Relaxed structures: Sr3Sc2O7

Biaxial strain was applied to Sr3Sc2O7 in the (001) plane. Positive strain is tensile. Indices refer to the conventional cell of the ordered crystal (I4/mmm). The atoms and the rest of the lattice relaxed, so that the only stress is the imposed one.

Sr3Sc2O7 (I4/mmm), unstable to distortion according to a learned potential, relaxed in PBEsol (VASP):
{"group": "I4/mmm", "cell": {"a": 4.076, "c": 20.639}, "sites": [["O", "2b", 0, 0, 0.5], ["O", "4e", 0, 0, 0.2995], ["O", "8g", 0, 0.5, 0.0974], ["Sc", "4e", 0, 0, 0.4003], ["Sr", "2a", 0, 0, 0], ["Sr", "4e", 0, 0, 0.1829]]}

Sr3Sc2O7 (I4/mmm), unstable to distortion according to a learned potential, relaxed in SOGGA (VASP):
{"group": "I4/mmm", "cell": {"a": 4.069, "c": 20.603}, "sites": [["O", "2b", 0, 0, 0.5], ["O", "4e", 0, 0, 0.2995], ["O", "8g", 0, 0.5, 0.0973], ["Sc", "4e", 0, 0, 0.4003], ["Sr", "2a", 0, 0, 0], ["Sr", "4e", 0, 0, 0.1829]]}

Sr3Sc2O7 (I4/mmm), -0.75% biaxial strain in the (001) plane, relaxed in r2SCAN (VASP):
{"group": "I4/mmm", "cell": {"a": 4.07, "c": 20.894}, "sites": [["O", "2b", 0, 0, 0.5], ["O", "4e", 0, 0, 0.2999], ["O", "8g", 0, 0.5, 0.0974], ["Sc", "4e", 0, 0, 0.4007], ["Sr", "2a", 0, 0, 0], ["Sr", "4e", 0, 0, 0.1835]]}

Sr3Sc2O7 (I4/mmm), -0.75% biaxial strain in the (001) plane, relaxed in PBEsol (VASP):
{"group": "I4/mmm", "cell": {"a": 4.045, "c": 20.729}, "sites": [["O", "2b", 0, 0, 0.5], ["O", "4e", 0, 0, 0.2997], ["O", "8g", 0, 0.5, 0.0972], ["Sc", "4e", 0, 0, 0.4004], ["Sr", "2a", 0, 0, 0], ["Sr", "4e", 0, 0, 0.1834]]}

Sr3Sc2O7 (I4/mmm), -0.75% biaxial strain in the (001) plane, relaxed in SOGGA (VASP):
{"group": "I4/mmm", "cell": {"a": 4.039, "c": 20.692}, "sites": [["O", "2b", 0, 0, 0.5], ["O", "4e", 0, 0, 0.2997], ["O", "8g", 0, 0.5, 0.0971], ["Sc", "4e", 0, 0, 0.4004], ["Sr", "2a", 0, 0, 0], ["Sr", "4e", 0, 0, 0.1834]]}

Sr3Sc2O7 (I4/mmm), +0.75% biaxial strain in the (001) plane, relaxed in r2SCAN (VASP):
{"group": "I4/mmm", "cell": {"a": 4.131, "c": 20.718}, "sites": [["O", "2b", 0, 0, 0.5], ["O", "4e", 0, 0, 0.2995], ["O", "8g", 0, 0.5, 0.0977], ["Sc", "4e", 0, 0, 0.4004], ["Sr", "2a", 0, 0, 0], ["Sr", "4e", 0, 0, 0.1826]]}

Sr3Sc2O7 (I4/mmm), +0.75% biaxial strain in the (001) plane, relaxed in PBEsol (VASP):
{"group": "I4/mmm", "cell": {"a": 4.106, "c": 20.551}, "sites": [["O", "2b", 0, 0, 0.5], ["O", "4e", 0, 0, 0.2993], ["O", "8g", 0, 0.5, 0.0976], ["Sc", "4e", 0, 0, 0.4001], ["Sr", "2a", 0, 0, 0], ["Sr", "4e", 0, 0, 0.1824]]}

Sr3Sc2O7 (I4/mmm), +0.75% biaxial strain in the (001) plane, relaxed in SOGGA (VASP):
{"group": "I4/mmm", "cell": {"a": 4.1, "c": 20.517}, "sites": [["O", "2b", 0, 0, 0.5], ["O", "4e", 0, 0, 0.2993], ["O", "8g", 0, 0.5, 0.0975], ["Sc", "4e", 0, 0, 0.4001], ["Sr", "2a", 0, 0, 0], ["Sr", "4e", 0, 0, 0.1824]]}

Sr3Sc2O7 (I4/mmm), +1.5% biaxial strain in the (001) plane, relaxed in r2SCAN (VASP):
{"group": "I4/mmm", "cell": {"a": 4.162, "c": 20.632}, "sites": [["O", "2b", 0, 0, 0.5], ["O", "4e", 0, 0, 0.2993], ["O", "8g", 0, 0.5, 0.0979], ["Sc", "4e", 0, 0, 0.4002], ["Sr", "2a", 0, 0, 0], ["Sr", "4e", 0, 0, 0.1821]]}

Sr3Sc2O7 (I4/mmm), +1.5% biaxial strain in the (001) plane, relaxed in PBEsol (VASP):
{"group": "I4/mmm", "cell": {"a": 4.137, "c": 20.466}, "sites": [["O", "2b", 0, 0, 0.5], ["O", "4e", 0, 0, 0.2991], ["O", "8g", 0, 0.5, 0.0978], ["Sc", "4e", 0, 0, 0.4], ["Sr", "2a", 0, 0, 0], ["Sr", "4e", 0, 0, 0.1819]]}

Sr3Sc2O7 (I4/mmm), +1.5% biaxial strain in the (001) plane, relaxed in SOGGA (VASP):
{"group": "I4/mmm", "cell": {"a": 4.13, "c": 20.434}, "sites": [["O", "2b", 0, 0, 0.5], ["O", "4e", 0, 0, 0.299], ["O", "8g", 0, 0.5, 0.0977], ["Sc", "4e", 0, 0, 0.3999], ["Sr", "2a", 0, 0, 0], ["Sr", "4e", 0, 0, 0.1818]]}

Sr3Sc2O7 (I4/mmm), +1.5% biaxial strain in the (001) plane, other dimensions held, relaxed in r2SCAN (VASP):
{"group": "I4/mmm", "cell": {"a": 4.162, "c": 20.806}, "sites": [["O", "2b", 0, 0, 0.5], ["O", "4e", 0, 0, 0.2997], ["O", "8g", 0, 0.5, 0.098], ["Sc", "4e", 0, 0, 0.4004], ["Sr", "2a", 0, 0, 0], ["Sr", "4e", 0, 0, 0.1824]]}

Sr3Sc2O7 (I4/mmm), +1.5% biaxial strain in the (001) plane, other dimensions held, relaxed in PBEsol (VASP):
{"group": "I4/mmm", "cell": {"a": 4.137, "c": 20.639}, "sites": [["O", "2b", 0, 0, 0.5], ["O", "4e", 0, 0, 0.2995], ["O", "8g", 0, 0.5, 0.098], ["Sc", "4e", 0, 0, 0.4002], ["Sr", "2a", 0, 0, 0], ["Sr", "4e", 0, 0, 0.1823]]}

Sr3Sc2O7 (I4/mmm), +1.5% biaxial strain in the (001) plane, other dimensions held, relaxed in SOGGA (VASP):
{"group": "I4/mmm", "cell": {"a": 4.13, "c": 20.603}, "sites": [["O", "2b", 0, 0, 0.5], ["O", "4e", 0, 0, 0.2994], ["O", "8g", 0, 0.5, 0.0978], ["Sc", "4e", 0, 0, 0.4002], ["Sr", "2a", 0, 0, 0], ["Sr", "4e", 0, 0, 0.1822]]}
